Computed properties of CoAu2Ag (Pmm2)

The starting structure is that of PtAu (P-6m2), with Pt replaced by equal parts of Co and Ag in one ordered arrangement.

How was it computed?
We optimised the atoms and lattice with plane-wave PBE in VASP, keeping the symmetry. For comparison we relaxed it with the machine-learned potential MACE-MPA-0.

Computing times, on virtual CPUs of a shared server
Method | k-points | One run
PBE (VASP) | 14×8×8 | 4.5 min on 4 CPUs
MACE-MPA-0 | n/a | under 1 s on 1 CPU
One run is the wall time to compute the 4-atom cell from scratch, at fixed geometry with those k-points, plus any analysis of its bands, orbitals and charges, which differs between methods.

A machine-learned potential finds that this structure, once disturbed, distorts and gains at least 7 meV per atom. The density of states is a broadened average over interpolated bands, and can be 20% or more from the value at the Fermi level itself. The Fermi velocity is from interpolated bands, which at times puts it 10 to 20% too low. Bulk CoAu2Ag was computed with parallel spins. At its relaxed geometry under PBE, one antiparallel start ends about 140 meV per magnetic atom higher, and no other order was tried.

Where are the atoms?
The crystal is orthorhombic (Pmm2). Its primitive cell in POSCAR format:
CoAu2Ag
1.0
-2.7834 0 0
0 -4.614 0
0 0 5.1222
Co Ag Au
1 1 2
Direct
0.5 0 0.3306
0 0 0.8243
0.5 0.5 0.0142
0 0.5 0.4976

What is known of its stability?
At 0 K, MACE-MPA-0 finds it unstable, with imaginary vibration in a supercell of 64 atoms (down to 115i cm⁻¹). In PBE it is unstable against its elements.

What does the calculation predict?
Property | Method and value
Formation energy (eV/atom) | PBE gives 0.239, MACE-MPA-0 gives 0.247
Spin moment per atom (μB) | PBE gives 0.44
Volume per atom (Å³) | PBE gives 16.45, MACE-MPA-0 gives 16.54
Bulk modulus (GPa) | MACE-MPA-0 gives 125
Density of states at E_F (states/eV per atom) | PBE gives 0.98
Mean Fermi velocity (10⁵ m/s) | PBE gives 2.9

It has no band gap in PBE, and the states at the Fermi level are mainly Co d. The force field EAM disagrees on the bulk modulus, giving 160 GPa.